Tetragonal Ta4C5 from first principles

The starting structure is that of Nb4N5 (I4/m), with Nb replaced by Ta and N replaced by C.

How was it computed?
We optimised the atoms and lattice with plane-wave PBE in VASP, keeping the symmetry. For comparison we relaxed it with the machine-learned potential SevenNet-l3i5.

Computing times, on virtual CPUs of a shared server
Method | k-points | One run
PBE (VASP) | 9×9×9 | 3.7 min on 2 CPUs
SevenNet-l3i5 | n/a | under 1 s on 1 CPU
One run is the wall time to compute the 9-atom cell from scratch, at fixed geometry with those k-points, plus any analysis of its bands, orbitals and charges, which differs between methods.

The density of states is a broadened average over interpolated bands, and can be 20% or more from the value at the Fermi level itself. The formation energy's elemental references include diamond-cubic C.

Where are the atoms?
{"space_group": "I4/m (No. 87)", "abc_angstrom": [7.05, 7.05, 4.394], "angles": [90, 90, 90], "sites": [["C", "2b", 0, 0, 0.5], ["C", "8h", 0.3062, 0.1046, 0], ["Ta", "8h", 0.2067, 0.3944, 0]]}

What does the calculation predict?
Formation energy (eV/atom): PBE gives −0.185, SevenNet-l3i5 gives −0.243
Volume per atom (Å³): PBE gives 12.13, SevenNet-l3i5 gives 12.22
Bulk modulus (GPa): SevenNet-l3i5 gives 266
Density of states at E_F (states/eV per atom): PBE gives 0.37

It has no band gap in PBE, and the states at the Fermi level are mainly Ta d and C p.

What is known of its stability?
At 0 K, SevenNet-l3i5 finds no imaginary vibration in a supercell of 72 atoms.